Relaxed structures: Al6N2P3As

One point defect at a time was put into Al6N2P3As: P-on-N antisite (site 2 of 2); P vacancy (site 2 of 3); Li interstitial. The perfect cell has 36 atoms. Its lattice was held, and the atoms relaxed.

Al6N2P3As (Cm), relaxed in r2SCAN:
{"group": "Cm", "cell": {"a": 13.57, "b": 3.628, "c": 8.484, "beta": 105.2}, "sites": [["Al", "2a", 0.0539, 0.5, 0.1243], ["Al", "2a", 0.1285, 0.5, 0.755], ["Al", "2a", 0.2517, 0, 0.4525], ["Al", "2a", 0.2794, 0, 0.0042], ["Al", "2a", 0.3641, 0.5, 0.7588], ["Al", "2a", 0.4269, 0.5, 0.4155], ["As", "2a", 0.1064, 0, 0.5715], ["N", "2a", 0.2653, 0.5, 0.8893], ["N", "2a", 0.3199, 0.5, 0.5229], ["P", "2a", 0.163, 0, 0.1717], ["P", "2a", 0.4171, 0, 0.2409], ["P", "2a", 0.4738, 0, 0.8434]]}

Al6N2P3As (Cm), relaxed in PBEsol:
{"group": "Cm", "cell": {"a": 13.566, "b": 3.627, "c": 8.448, "beta": 105.22}, "sites": [["Al", "2a", 0.0539, 0.5, 0.1265], ["Al", "2a", 0.1279, 0.5, 0.7567], ["Al", "2a", 0.2533, 0, 0.4512], ["Al", "2a", 0.2799, 0, 0.0015], ["Al", "2a", 0.3632, 0.5, 0.7583], ["Al", "2a", 0.4275, 0.5, 0.4171], ["As", "2a", 0.1073, 0, 0.5711], ["N", "2a", 0.2655, 0.5, 0.89], ["N", "2a", 0.3193, 0.5, 0.5222], ["P", "2a", 0.1633, 0, 0.1699], ["P", "2a", 0.4161, 0, 0.2415], ["P", "2a", 0.4729, 0, 0.8439]]}

Al6N2P3As (Cm), relaxed in r2SCAN+D4:
{"group": "Cm", "cell": {"a": 13.534, "b": 3.617, "c": 8.454, "beta": 105.21}, "sites": [["Al", "2a", 0.0539, 0.5, 0.1246], ["Al", "2a", 0.1283, 0.5, 0.7553], ["Al", "2a", 0.252, 0, 0.4523], ["Al", "2a", 0.2795, 0, 0.0038], ["Al", "2a", 0.3639, 0.5, 0.7588], ["Al", "2a", 0.427, 0.5, 0.4158], ["As", "2a", 0.1065, 0, 0.5713], ["N", "2a", 0.2654, 0.5, 0.8896], ["N", "2a", 0.3198, 0.5, 0.5228], ["P", "2a", 0.1631, 0, 0.1715], ["P", "2a", 0.417, 0, 0.2409], ["P", "2a", 0.4737, 0, 0.8434]]}

A neutral P-on-N antisite (site 2 of 2) in Al6N2P3As (Cm), 36-atom cell, relaxed in r2SCAN:
36
Lattice="-2.2874 0 8.1698 -6.7849 -5.4427 -0.0525 6.7849 -5.4427 0.0525" pbc="T T T"
Al -2.989 -5.443 0.024
Al 3.77 -7.282 0.095
Al 3.77 -3.604 0.095
Al 0.468 -9.054 0.963
Al 0.453 -5.443 1.04
Al 0.468 -1.831 0.963
P 1.809 -7.278 1.384
P -4.97 -5.443 1.352
P 1.809 -3.608 1.384
P -1.615 -9.006 1.908
P -1.615 -1.879 1.908
P -1.668 -5.443 1.974
Al 5.12 -5.443 3.272
Al -1.949 -7.263 3.394
Al -1.949 -3.623 3.394
Al 2.216 -7.561 3.657
Al -4.376 -5.443 3.657
Al 2.216 -3.324 3.657
N -3.65 -7.177 4.246
N -3.65 -3.708 4.246
P 3.065 -5.443 4.26
As -6.566 -5.443 4.637
As 0.066 -7.282 4.714
As 0.066 -3.604 4.714
Al 0.009 -9.096 6.202
Al -3.579 -7.239 6.191
Al 0.053 -5.443 6.196
Al -3.579 -3.646 6.191
Al 0.009 -1.789 6.202
Al 3.213 -5.443 6.532
P -2.268 -9.045 6.882
P -2.262 -5.443 6.898
P -2.268 -1.841 6.882
N -5.214 -7.25 7.244
N -5.214 -3.636 7.244
N 1.521 -5.443 7.407

A neutral P-on-N antisite (site 2 of 2) in Al6N2P3As (Cm), 36-atom cell, relaxed in PBEsol:
36
Lattice="-2.2834 0 8.1339 -6.783 -5.4412 -0.0551 6.783 -5.4412 0.0551" pbc="T T T"
Al -2.973 -5.441 0.006
Al 3.787 -7.282 0.077
Al 3.787 -3.6 0.077
Al 0.459 -9.053 0.968
Al 0.459 -1.83 0.968
Al 0.449 -5.441 1.056
P -4.963 -5.441 1.325
P 1.817 -7.277 1.356
P 1.817 -3.606 1.356
P -1.628 -9.003 1.91
P -1.628 -1.879 1.91
P -1.68 -5.441 1.974
Al 5.111 -5.441 3.28
Al -1.943 -7.261 3.396
Al -1.943 -3.621 3.396
Al 2.228 -7.572 3.624
Al -4.356 -5.441 3.623
Al 2.228 -3.31 3.624
N -3.651 -7.169 4.225
P 3.036 -5.441 4.229
N -3.651 -3.714 4.225
As -6.55 -5.441 4.613
As 0.08 -7.279 4.696
As 0.08 -3.603 4.696
Al 0.005 -9.097 6.194
Al -3.582 -7.232 6.159
Al 0.055 -5.441 6.187
Al -3.582 -3.65 6.159
Al 0.005 -1.786 6.194
Al 3.208 -5.441 6.498
P -2.277 -9.04 6.845
P -2.277 -1.843 6.845
P -2.262 -5.441 6.874
N -5.203 -7.245 7.219
N -5.203 -3.637 7.219
N 1.527 -5.441 7.391

A neutral P-on-N antisite (site 2 of 2) in Al6N2P3As (Cm), 36-atom cell, relaxed in r2SCAN+D4:
36
Lattice="-2.2811 0 8.1409 -6.7666 -5.4249 -0.0524 6.7666 -5.4249 0.0524" pbc="T T T"
Al -2.979 -5.425 0.021
Al 3.763 -7.258 0.092
Al 3.763 -3.591 0.092
Al 0.466 -9.025 0.961
Al 0.45 -5.425 1.04
Al 0.466 -1.825 0.961
P -4.955 -5.425 1.345
P 1.807 -7.253 1.376
P 1.807 -3.597 1.376
P -1.612 -8.976 1.902
P -1.612 -1.874 1.902
P -1.665 -5.425 1.968
Al 5.106 -5.425 3.263
Al -1.943 -7.239 3.385
Al -1.943 -3.61 3.385
Al 2.21 -7.538 3.642
Al -4.361 -5.425 3.641
Al 2.21 -3.312 3.642
N -3.642 -7.153 4.231
P 3.053 -5.425 4.242
N -3.642 -3.697 4.231
As -6.546 -5.425 4.619
As 0.067 -7.257 4.696
As 0.067 -3.593 4.696
Al 0.007 -9.067 6.182
Al -3.57 -7.215 6.169
Al 0.051 -5.425 6.178
Al -3.57 -3.635 6.169
Al 0.007 -1.783 6.182
Al 3.204 -5.425 6.509
P -2.262 -9.014 6.856
P -2.257 -5.425 6.876
P -2.262 -1.835 6.856
N -5.199 -7.226 7.221
N -5.199 -3.624 7.221
N 1.517 -5.425 7.384

A neutral P vacancy (site 2 of 3) in Al6N2P3As (Cm), 36-atom cell, relaxed in r2SCAN:
35
Lattice="-2.2874 0 8.1698 -6.7849 -5.4427 -0.0525 6.7849 -5.4427 0.0525" pbc="T T T"
Al 3.766 -7.257 0.043
Al -2.938 -5.419 0.035
Al 3.846 -3.652 0.087
Al 0.57 -1.814 0.688
Al 0.459 -9.099 1.003
Al 0.459 -5.415 1.003
P 1.8 -7.257 1.396
P -4.939 -5.458 1.355
P 1.846 -3.613 1.407
P -1.539 -1.814 1.81
P -1.641 -9.077 1.996
P -1.641 -5.437 1.996
Al -1.933 -3.577 3.339
Al -1.948 -7.257 3.402
Al 4.852 -5.494 3.392
Al 2.322 -7.257 3.723
Al -4.435 -5.471 3.705
Al 2.35 -3.6 3.758
N -3.645 -3.577 4.213
N -3.638 -7.257 4.28
N 3.14 -5.494 4.266
As 0.097 -7.257 4.729
As -6.705 -5.519 4.712
As 0.08 -3.552 4.765
Al -0.018 -9.099 6.206
Al -3.545 -7.257 6.215
Al 3.14 -5.68 6.205
Al -0.018 -5.414 6.206
Al -3.645 -3.392 6.152
Al 0 -1.814 6.432
P -2.329 -9.222 6.873
P -2.329 -5.292 6.873
N -5.241 -3.629 7.246
N -5.129 -7.257 7.309
N 1.544 -5.442 7.298

A neutral P vacancy (site 2 of 3) in Al6N2P3As (Cm), 36-atom cell, relaxed in PBEsol:
35
Lattice="-2.2834 0 8.1339 -6.783 -5.4412 -0.0551 6.783 -5.4412 0.0551" pbc="T T T"
Al 3.761 -7.255 0.039
Al -2.917 -5.417 0.011
Al 3.866 -3.652 0.067
Al 0.555 -1.814 0.658
Al 0.455 -9.107 1.008
Al 0.455 -5.403 1.008
P -4.926 -5.466 1.329
P 1.793 -7.255 1.377
P 1.857 -3.603 1.384
P -1.541 -1.814 1.804
P -1.652 -9.074 1.994
P -1.652 -5.436 1.994
Al -1.929 -3.573 3.334
Al -1.943 -7.255 3.401
Al 4.854 -5.496 3.389
Al 2.332 -7.255 3.696
Al -4.412 -5.465 3.68
Al 2.371 -3.604 3.736
N 3.132 -5.492 4.242
N -3.651 -3.577 4.187
N -3.641 -7.255 4.257
As 0.107 -7.255 4.715
As -6.693 -5.527 4.692
As 0.09 -3.542 4.747
Al -3.64 -3.369 6.121
Al -0.022 -9.102 6.201
Al -3.548 -7.255 6.184
Al 3.143 -5.7 6.176
Al -0.022 -5.408 6.201
Al -0.027 -1.814 6.445
P -2.34 -9.23 6.84
P -2.34 -5.28 6.84
N -5.228 -3.625 7.22
N -5.122 -7.255 7.281
N 1.555 -5.444 7.275

A neutral P vacancy (site 2 of 3) in Al6N2P3As (Cm), 36-atom cell, relaxed in r2SCAN+D4:
35
Lattice="-2.2811 0 8.1409 -6.7666 -5.4249 -0.0524 6.7666 -5.4249 0.0524" pbc="T T T"
Al 3.757 -7.233 0.042
Al -2.928 -5.401 0.032
Al 3.838 -3.64 0.085
Al 0.565 -1.808 0.676
Al 0.458 -9.07 1.001
Al 0.458 -5.396 1.001
P -4.925 -5.442 1.348
P 1.796 -7.233 1.39
P 1.842 -3.599 1.401
P -1.533 -1.808 1.802
P -1.637 -9.047 1.989
P -1.637 -5.42 1.989
Al -1.926 -3.565 3.328
Al -1.942 -7.233 3.393
Al 4.84 -5.477 3.38
Al 2.316 -7.233 3.708
Al -4.422 -5.452 3.693
Al 2.345 -3.589 3.745
N 3.131 -5.476 4.25
N -3.636 -3.565 4.197
N -3.63 -7.233 4.266
As 0.097 -7.233 4.711
As -6.687 -5.503 4.695
As 0.08 -3.538 4.747
Al -3.632 -3.375 6.132
Al -0.019 -9.07 6.186
Al -3.537 -7.233 6.194
Al 3.134 -5.667 6.184
Al -0.019 -5.396 6.186
Al -0.008 -1.808 6.415
P -2.323 -9.194 6.848
P -2.323 -5.272 6.848
N -5.225 -3.617 7.222
N -5.116 -7.233 7.284
N 1.541 -5.425 7.274

A neutral Li interstitial in Al6N2P3As (Cm), 36-atom cell, relaxed in r2SCAN:
37
Lattice="-2.2874 0 8.1698 -6.7849 -5.4427 -0.0525 6.7849 -5.4427 0.0525" pbc="T T T"
Al -3.005 -5.443 0
Al 0.427 -9.097 1.017
Al 0.443 -5.443 1.036
Al 0.427 -1.789 1.017
P 1.821 -7.291 1.433
P -4.96 -5.443 1.375
Li 3.38 -5.443 1.352
P 1.821 -3.594 1.433
P -1.703 -9.081 1.957
P -1.678 -5.443 1.96
P -1.703 -1.805 1.957
Al -1.937 -7.255 3.396
Al -1.937 -3.63 3.396
Al 4.869 -5.443 3.532
Al -4.382 -5.443 3.669
Al 2.373 -7.286 3.765
Al 2.373 -3.6 3.765
N -3.635 -7.242 4.256
N 3.135 -5.443 4.318
N -3.635 -3.643 4.256
As -6.629 -5.443 4.613
As 0.132 -7.254 4.707
As 0.132 -3.631 4.707
Al -0.001 -9.095 6.185
Al -3.56 -7.228 6.177
Al 0.029 -5.443 6.233
Al -3.56 -3.657 6.177
Al -0.001 -1.791 6.185
Al 3.165 -5.443 6.274
P -2.308 -9.071 6.89
P -2.255 -5.443 6.906
P -2.308 -1.814 6.89
N -5.207 -7.171 7.213
N -5.207 -3.714 7.213
N 1.553 -5.443 7.373
Al 1.53 -7.425 8.134
Al 1.53 -3.46 8.134

A neutral Li interstitial in Al6N2P3As (Cm), 36-atom cell, relaxed in PBEsol:
37
Lattice="-2.2834 0 8.1339 -6.783 -5.4412 -0.0551 6.783 -5.4412 0.0551" pbc="T T T"
Al -2.989 -5.441 -0.019
Al 0.417 -9.1 1.027
Al 0.417 -1.783 1.027
Al 0.443 -5.441 1.053
P 1.827 -7.296 1.411
P -4.949 -5.441 1.351
Li 3.369 -5.441 1.377
P 1.827 -3.586 1.411
P -1.719 -9.081 1.952
P -1.69 -5.441 1.958
P -1.719 -1.801 1.952
Al -1.926 -7.256 3.394
Al -1.926 -3.627 3.394
Al 4.876 -5.441 3.536
Al -4.348 -5.441 3.638
Al 2.398 -7.285 3.74
Al 2.398 -3.597 3.74
N -3.636 -7.24 4.228
N -3.636 -3.643 4.228
N 3.127 -5.441 4.291
As -6.604 -5.441 4.58
As 0.15 -7.252 4.688
As 0.15 -3.631 4.688
Al -3.567 -7.225 6.143
Al -3.567 -3.657 6.143
Al -0.01 -9.097 6.17
Al 0.018 -5.441 6.223
Al 3.15 -5.441 6.24
Al -0.01 -1.785 6.17
P -2.32 -9.071 6.858
P -2.266 -5.441 6.883
P -2.32 -1.812 6.858
N -5.203 -7.172 7.181
N -5.203 -3.711 7.181
N 1.553 -5.441 7.357
Al 1.544 -7.409 8.08
Al 1.544 -3.473 8.08

A neutral Li interstitial in Al6N2P3As (Cm), 36-atom cell, relaxed in r2SCAN+D4:
37
Lattice="-2.2811 0 8.1409 -6.7666 -5.4249 -0.0524 6.7666 -5.4249 0.0524" pbc="T T T"
Al -2.996 -5.425 -0.002
Al 0.424 -9.067 1.017
Al 0.442 -5.425 1.036
Al 0.424 -1.782 1.017
P 1.818 -7.268 1.426
P -4.946 -5.425 1.369
Li 3.369 -5.425 1.356
P 1.818 -3.581 1.426
P -1.701 -9.051 1.949
P -1.701 -1.798 1.949
P -1.675 -5.425 1.954
Al -1.93 -7.232 3.387
Al -1.93 -3.618 3.387
Al 4.859 -5.425 3.521
Al 2.371 -7.262 3.75
Al -4.366 -5.425 3.655
Al 2.371 -3.588 3.75
N -3.626 -7.219 4.239
N -3.626 -3.631 4.239
N 3.126 -5.425 4.302
As -6.608 -5.425 4.593
As 0.135 -7.23 4.688
As 0.135 -3.62 4.688
Al -0.004 -9.065 6.164
Al -3.553 -7.204 6.155
Al 0.026 -5.425 6.212
Al -3.553 -3.645 6.155
Al -0.004 -1.785 6.164
Al 3.155 -5.425 6.251
P -2.303 -9.042 6.866
P -2.25 -5.425 6.883
P -2.303 -1.808 6.866
N -5.194 -7.148 7.187
N -5.194 -3.701 7.187
N 1.548 -5.425 7.35
Al 1.527 -7.397 8.102
Al 1.527 -3.453 8.102
